PtPd4Cu3 (Pmmm)

This crystal was built from NiAu4Cu3 (Pmmm) by replacing Ni by Pt, then replacing Au by Pd.

We optimised the atoms and lattice with plane-wave r2SCAN in our DFT code, keeping the symmetry. For comparison we relaxed it with the hybrid HSE06 (our DFT code), PBEsol (our DFT code) and the machine-learned potential PET-OMAD-S.

Computing times, on virtual CPUs of a shared AMD EPYC server
Method | k-points | One run
r2SCAN (our DFT code) | 11×10×5 | 85 s on 1 CPU
r2SCAN (VASP) | 11×10×5 | not given
PBEsol (our DFT code) | 11×10×5 | 58 s on 1 CPU
r2SCAN+SOC (our DFT code) | 11×10×5 | 1.7 min on 2 CPUs
HSE06 (our DFT code) | 9×8×4 | 62 s on 6 CPUs
PET-OMAD-S | n/a | under 1 s on 1 CPU
One run is the wall time to compute the 8-atom cell from scratch, at fixed geometry with those k-points, plus any analysis of its bands, orbitals and charges, which differs between methods.

HSE06 tends to make a metal's bands too wide and its moments too large, so a GGA is often nearer to measurement. The density of states is a broadened average over interpolated bands, and can be 20% or more from the value at the Fermi level itself.

Formation energy (eV/atom): r2SCAN gives −0.091, HSE06 gives −0.148, PBEsol gives −0.074, PET-OMAD-S gives −0.078
Volume per atom (Å³): r2SCAN gives 13.79, HSE06 gives 13.95, PBEsol gives 13.52, PET-OMAD-S gives 13.50
Bulk modulus (GPa): PBEsol gives 200, PET-OMAD-S gives 187
Density of states at E_F (states/eV per atom): r2SCAN gives 0.80, HSE06 gives 0.53, PBEsol gives 0.89
Shear modulus (GPa): PBEsol gives 63, PET-OMAD-S gives 55
Debye temperature from elasticity (K): PBEsol gives 317, PET-OMAD-S gives 296
Highest phonon at Γ (cm⁻¹): PBEsol gives 238, PET-OMAD-S gives 233

It has no band gap in r2SCAN, and the states at the Fermi level are mainly Pd d and Pt d. It has none in HSE06 either.

At 0 K, PBEsol finds no imaginary vibration at the zone centre.

data_PtPd4Cu3
_symmetry_space_group_name_H-M 'Pmmm'
_symmetry_Int_Tables_number 47
_cell_length_a 3.714
_cell_length_b 3.883
_cell_length_c 7.648
_cell_angle_alpha 90
_cell_angle_beta 90
_cell_angle_gamma 90
loop_
_atom_site_label
_atom_site_fract_x
_atom_site_fract_y
_atom_site_fract_z
Pt1 0 0 0
Cu1 0 0 0.5
Cu2 0 0.5 0.2532
Pd1 0.5 0.5 0
Pd2 0.5 0.5 0.5
Pd3 0.5 0 0.2584